Relaxed structures: Li2Ba2SbBi

In Li2Ba2SbBi, one Li atom in 8 (next to 3 Bi) was replaced by Mg, Ni or Zn. All runs used one cell of 24 atoms, in which the atoms and the lattice relaxed.

Li2Ba2SbBi (P-6m2), relaxed in BEEF-vdW (VASP):
{"group": "P-6m2", "cell": {"a": 4.982, "c": 9.314}, "sites": [["Ba", "2i", "2/3", "1/3", 0.2465], ["Bi", "1b", 0, 0, 0.5], ["Li", "1a", 0, 0, 0], ["Li", "1d", "1/3", "2/3", 0.5], ["Sb", "1c", "1/3", "2/3", 0]]}

Li2Ba2SbBi (P-6m2), relaxed in r2SCAN+rVV10 (our DFT code):
{"group": "P-6m2", "cell": {"a": 4.946, "c": 9.148}, "sites": [["Ba", "2i", "2/3", "1/3", 0.2473], ["Bi", "1b", 0, 0, 0.5], ["Li", "1a", 0, 0, 0], ["Li", "1d", "1/3", "2/3", 0.5], ["Sb", "1c", "1/3", "2/3", 0]]}

Li2Ba2SbBi (P-6m2), relaxed in r2SCANh (our DFT code):
{"group": "P-6m2", "cell": {"a": 4.959, "c": 9.229}, "sites": [["Ba", "2i", "2/3", "1/3", 0.2473], ["Bi", "1b", 0, 0, 0.5], ["Li", "1a", 0, 0, 0], ["Li", "1d", "1/3", "2/3", 0.5], ["Sb", "1c", "1/3", "2/3", 0]]}

Mg substituting for Li (next to 3 Bi) in Li2Ba2SbBi (P-6m2), 1 in 8, relaxed in r2SCAN (our DFT code):
{"group": "P-6m2", "cell": {"a": 9.937, "c": 9.273}, "sites": [["Ba", "2i", "2/3", "1/3", 0.2424], ["Ba", "6n", 0.1684, 0.3367, 0.2426], ["Bi", "1d", "1/3", "2/3", 0.5], ["Bi", "3k", 0.3368, 0.1684, 0.5], ["Li", "1c", "1/3", "2/3", 0], ["Li", "3j", 0.3327, 0.1664, 0], ["Li", "3k", 0.0041, 0.502, 0.5], ["Mg", "1b", 0, 0, 0.5], ["Sb", "1a", 0, 0, 0], ["Sb", "3j", 0.5006, 0.0012, 0]]}

Mg substituting for Li (next to 3 Bi) in Li2Ba2SbBi (P-6m2), 1 in 8, relaxed in PBEsol (our DFT code):
{"group": "P-6m2", "cell": {"a": 9.872, "c": 8.967}, "sites": [["Ba", "2i", "2/3", "1/3", 0.2423], ["Ba", "6n", 0.1685, 0.337, 0.2429], ["Bi", "1d", "1/3", "2/3", 0.5], ["Bi", "3k", 0.338, 0.169, 0.5], ["Li", "1c", "1/3", "2/3", 0], ["Li", "3j", 0.3327, 0.1663, 0], ["Li", "3k", 0.0038, 0.5019, 0.5], ["Mg", "1b", 0, 0, 0.5], ["Sb", "1a", 0, 0, 0], ["Sb", "3j", 0.5004, 0.0008, 0]]}

Mg substituting for Li (next to 3 Bi) in Li2Ba2SbBi (P-6m2), 1 in 8, relaxed in BEEF-vdW (VASP):
{"group": "P-6m2", "cell": {"a": 9.981, "c": 9.335}, "sites": [["Ba", "2i", "2/3", "1/3", 0.2405], ["Ba", "6n", 0.168, 0.3361, 0.2427], ["Bi", "1d", "1/3", "2/3", 0.5], ["Bi", "3k", 0.34, 0.17, 0.5], ["Li", "1c", "1/3", "2/3", 0], ["Li", "3j", 0.333, 0.1665, 0], ["Li", "3k", 0.0038, 0.5019, 0.5], ["Mg", "1b", 0, 0, 0.5], ["Sb", "1a", 0, 0, 0], ["Sb", "3j", 0.5003, 0.0007, 0]]}

Mg substituting for Li (next to 3 Bi) in Li2Ba2SbBi (P-6m2), 1 in 8, relaxed in r2SCAN+rVV10 (our DFT code):
{"group": "P-6m2", "cell": {"a": 9.901, "c": 9.173}, "sites": [["Ba", "2i", "2/3", "1/3", 0.2429], ["Ba", "6n", 0.1684, 0.3369, 0.2428], ["Bi", "1d", "1/3", "2/3", 0.5], ["Bi", "3k", 0.337, 0.1685, 0.5], ["Li", "1c", "1/3", "2/3", 0], ["Li", "3j", 0.3328, 0.1664, 0], ["Li", "3k", 0.0039, 0.502, 0.5], ["Mg", "1b", 0, 0, 0.5], ["Sb", "1a", 0, 0, 0], ["Sb", "3j", 0.5006, 0.0012, 0]]}

Mg substituting for Li (next to 3 Bi) in Li2Ba2SbBi (P-6m2), 1 in 8, relaxed in HSE06 (our DFT code):
{"group": "P-6m2", "cell": {"a": 9.904, "c": 9.249}, "sites": [["Ba", "2i", "2/3", "1/3", 0.2426], ["Ba", "6n", 0.1681, 0.3361, 0.2426], ["Bi", "1d", "1/3", "2/3", 0.5], ["Bi", "3k", 0.3376, 0.1688, 0.5], ["Li", "1c", "1/3", "2/3", 0], ["Li", "3j", 0.3333, 0.1666, 0], ["Li", "3k", 0.0041, 0.502, 0.5], ["Mg", "1b", 0, 0, 0.5], ["Sb", "1a", 0, 0, 0], ["Sb", "3j", 0.5009, 0.0017, 0]]}

Ni substituting for Li (next to 3 Bi) in Li2Ba2SbBi (P-6m2), 1 in 8, spin-polarized, relaxed in r2SCAN (our DFT code):
{"group": "P-6m2", "cell": {"a": 9.789, "c": 9.379}, "sites": [["Ba", "2i", "2/3", "1/3", 0.2435], ["Ba", "6n", 0.1631, 0.3261, 0.2481], ["Bi", "1d", "1/3", "2/3", 0.5], ["Bi", "3k", 0.3234, 0.1617, 0.5], ["Li", "1c", "1/3", "2/3", 0], ["Li", "3j", 0.3333, 0.1666, 0], ["Li", "3k", 0.0033, 0.5017, 0.5], ["Ni", "1b", 0, 0, 0.5], ["Sb", "1a", 0, 0, 0], ["Sb", "3j", 0.5005, 0.0011, 0]]}

Ni substituting for Li (next to 3 Bi) in Li2Ba2SbBi (P-6m2), 1 in 8, spin-polarized, relaxed in PBEsol (our DFT code):
{"group": "P-6m2", "cell": {"a": 9.683, "c": 9.169}, "sites": [["Ba", "2i", "2/3", "1/3", 0.2435], ["Ba", "6n", 0.1628, 0.3256, 0.248], ["Bi", "1d", "1/3", "2/3", 0.5], ["Bi", "3k", 0.322, 0.161, 0.5], ["Li", "1c", "1/3", "2/3", 0], ["Li", "3j", 0.3333, 0.1666, 0], ["Li", "3k", 0.0024, 0.5012, 0.5], ["Ni", "1b", 0, 0, 0.5], ["Sb", "1a", 0, 0, 0], ["Sb", "3j", 0.5005, 0.0011, 0]]}

Ni substituting for Li (next to 3 Bi) in Li2Ba2SbBi (P-6m2), 1 in 8, spin-polarized, relaxed in BEEF-vdW (VASP):
{"group": "P-6m2", "cell": {"a": 9.833, "c": 9.452}, "sites": [["Ba", "2i", "2/3", "1/3", 0.2412], ["Ba", "6n", 0.1627, 0.3254, 0.2481], ["Bi", "1d", "1/3", "2/3", 0.5], ["Bi", "3k", 0.3275, 0.1637, 0.5], ["Li", "1c", "1/3", "2/3", 0], ["Li", "3j", 0.3332, 0.1666, 0], ["Li", "3k", 0.003, 0.5015, 0.5], ["Ni", "1b", 0, 0, 0.5], ["Sb", "1a", 0, 0, 0], ["Sb", "3j", 0.5002, 0.0004, 0]]}

Ni substituting for Li (next to 3 Bi) in Li2Ba2SbBi (P-6m2), 1 in 8, spin-polarized, relaxed in r2SCAN+rVV10 (our DFT code):
{"group": "P-6m2", "cell": {"a": 9.747, "c": 9.299}, "sites": [["Ba", "2i", "2/3", "1/3", 0.2441], ["Ba", "6n", 0.1631, 0.3262, 0.2482], ["Bi", "1d", "1/3", "2/3", 0.5], ["Bi", "3k", 0.3237, 0.1619, 0.5], ["Li", "1c", "1/3", "2/3", 0], ["Li", "3j", 0.3333, 0.1667, 0], ["Li", "3k", 0.0032, 0.5016, 0.5], ["Ni", "1b", 0, 0, 0.5], ["Sb", "1a", 0, 0, 0], ["Sb", "3j", 0.5005, 0.001, 0]]}

Zn substituting for Li (next to 3 Bi) in Li2Ba2SbBi (P-6m2), 1 in 8, relaxed in r2SCAN (our DFT code):
{"group": "P-6m2", "cell": {"a": 9.881, "c": 9.285}, "sites": [["Ba", "2i", "2/3", "1/3", 0.2408], ["Ba", "6n", 0.1658, 0.3316, 0.2457], ["Bi", "1d", "1/3", "2/3", 0.5], ["Bi", "3k", 0.3337, 0.1669, 0.5], ["Li", "1c", "1/3", "2/3", 0], ["Li", "3j", 0.3326, 0.1663, 0], ["Li", "3k", 0.0044, 0.5022, 0.5], ["Sb", "1a", 0, 0, 0], ["Sb", "3j", 0.5002, 0.0003, 0], ["Zn", "1b", 0, 0, 0.5]]}

Zn substituting for Li (next to 3 Bi) in Li2Ba2SbBi (P-6m2), 1 in 8, relaxed in PBEsol (our DFT code):
{"group": "P-6m2", "cell": {"a": 9.805, "c": 9.001}, "sites": [["Ba", "2i", "2/3", "1/3", 0.2411], ["Ba", "6n", 0.1661, 0.3321, 0.2453], ["Bi", "1d", "1/3", "2/3", 0.5], ["Bi", "3k", 0.3334, 0.1667, 0.5], ["Li", "1c", "1/3", "2/3", 0], ["Li", "3j", 0.333, 0.1665, 0], ["Li", "3k", 0.0041, 0.502, 0.5], ["Sb", "1a", 0, 0, 0], ["Sb", "3j", 0.5002, 0.0004, 0], ["Zn", "1b", 0, 0, 0.5]]}

Zn substituting for Li (next to 3 Bi) in Li2Ba2SbBi (P-6m2), 1 in 8, relaxed in BEEF-vdW (VASP):
{"group": "P-6m2", "cell": {"a": 9.948, "c": 9.328}, "sites": [["Ba", "2i", "2/3", "1/3", 0.2387], ["Ba", "6n", 0.1658, 0.3316, 0.2456], ["Bi", "1d", "1/3", "2/3", 0.5], ["Bi", "3k", 0.3393, 0.1697, 0.5], ["Li", "1c", "1/3", "2/3", 0], ["Li", "3j", 0.333, 0.1665, 0], ["Li", "3k", 0.004, 0.502, 0.5], ["Sb", "1a", 0, 0, 0], ["Sb", "3j", 0.0005, 0.5002, 0], ["Zn", "1b", 0, 0, 0.5]]}

Zn substituting for Li (next to 3 Bi) in Li2Ba2SbBi (P-6m2), 1 in 8, relaxed in r2SCAN+rVV10 (our DFT code):
{"group": "P-6m2", "cell": {"a": 9.843, "c": 9.187}, "sites": [["Ba", "2i", "2/3", "1/3", 0.2413], ["Ba", "6n", 0.1658, 0.3317, 0.2457], ["Bi", "1d", "1/3", "2/3", 0.5], ["Bi", "3k", 0.3338, 0.1669, 0.5], ["Li", "1c", "1/3", "2/3", 0], ["Li", "3j", 0.3328, 0.1664, 0], ["Li", "3k", 0.0043, 0.5022, 0.5], ["Sb", "1a", 0, 0, 0], ["Sb", "3j", 0.5002, 0.0003, 0], ["Zn", "1b", 0, 0, 0.5]]}
